Relaxed structures: Sm2Mo2C3

Films of Sm2Mo2C3 were cut with (010) or (110) faces. Each has the bulk's composition, and bare surfaces. The in-plane lattice was held at the bulk's, and all atoms relaxed.

Sm2Mo2C3 (C2/m), spin-polarized, relaxed in PBEsol:
{"group": "C2/m", "cell": {"a": 11.195, "b": 3.442, "c": 5.809, "beta": 105.37}, "sites": [["C", "2a", 0, 0, 0], ["C", "4i", 0.2211, 0.5, 0.7714], ["Mo", "4i", 0.154, 0, 0.8865], ["Sm", "4i", 0.1094, 0.5, 0.329]]}

The (110) surface of Sm2Mo2C3 (C2/m), 9.8 Å film, spin-polarized, relaxed in PBEsol:
21
Lattice="5.8088 0 0 -1.4837 5.6652 0 0 0 22.1194" pbc="T T F"
Sm 2.658 5.096 6.587
C 0.379 4.05 7.063
Mo 4.787 2.787 7.399
C -0.112 1.13 7.825
Mo -0.411 5.296 8.391
C 3.771 3.988 8.695
Sm 1.59 2.727 8.978
Sm 4.19 0.463 9.842
C 0.522 4.929 10.189
Mo 4.697 3.679 10.541
C 0 2.091 11.06
Mo 1.112 0.503 11.579
C 3.803 4.918 11.931
Sm 1.619 3.718 12.277
Sm 4.218 1.454 13.141
C 2.038 0.193 13.424
Mo -1.073 4.551 13.728
C 0.112 3.052 14.295
Mo 1.022 1.394 14.72
C 5.429 0.131 15.056
Sm 1.668 4.751 15.533
